Relaxed structures: Si7C

Shear strain was applied to Si7C between [110] and [001]. The strain is the decrease of the right angle between them, in hundredths of a radian. Indices refer to the conventional cell of the ordered crystal (P-43m). Only the atoms relaxed in the strained cells.

Si7C (P-43m), +1.8% shear strain between [110] and [001], relaxed in PBEsol (VASP):
{"group": "Cm", "cell": {"a": 7.3, "b": 7.3, "c": 5.162, "beta": 91.03}, "sites": [["C", "2a", 0.2505, 0.5, 0.2499], ["Si", "2a", 0.0276, 0.5, 0.4728], ["Si", "2a", 0.2492, 0, 0.25], ["Si", "2a", 0.4752, 0.5, 0.475], ["Si", "4b", 0.2503, 0.2762, 0.0262], ["Si", "4b", 0.4984, 0.2492, 0.7499]]}

Si7C (P-43m), +3.6% shear strain between [110] and [001], relaxed in PBEsol (VASP):
{"group": "Cm", "cell": {"a": 7.301, "b": 7.3, "c": 5.163, "beta": 92.06}, "sites": [["C", "2a", 0.2509, 0.5, 0.2497], ["Si", "2a", 0.0292, 0.5, 0.4718], ["Si", "2a", 0.2484, 0, 0.2502], ["Si", "2a", 0.4766, 0.5, 0.4763], ["Si", "4b", 0.2507, 0.2761, 0.0263], ["Si", "4b", 0.4968, 0.2484, 0.7497]]}

Si7C (P-43m), +5.4% shear strain between [110] and [001], relaxed in PBEsol (VASP):
{"group": "Cm", "cell": {"a": 7.303, "b": 7.3, "c": 5.164, "beta": 93.09}, "sites": [["C", "2a", 0.2513, 0.5, 0.2493], ["Si", "2a", 0.0309, 0.5, 0.471], ["Si", "2a", 0.2475, 0, 0.2505], ["Si", "2a", 0.4778, 0.5, 0.4776], ["Si", "4b", 0.2511, 0.2761, 0.0265], ["Si", "4b", 0.4951, 0.2475, 0.7494]]}
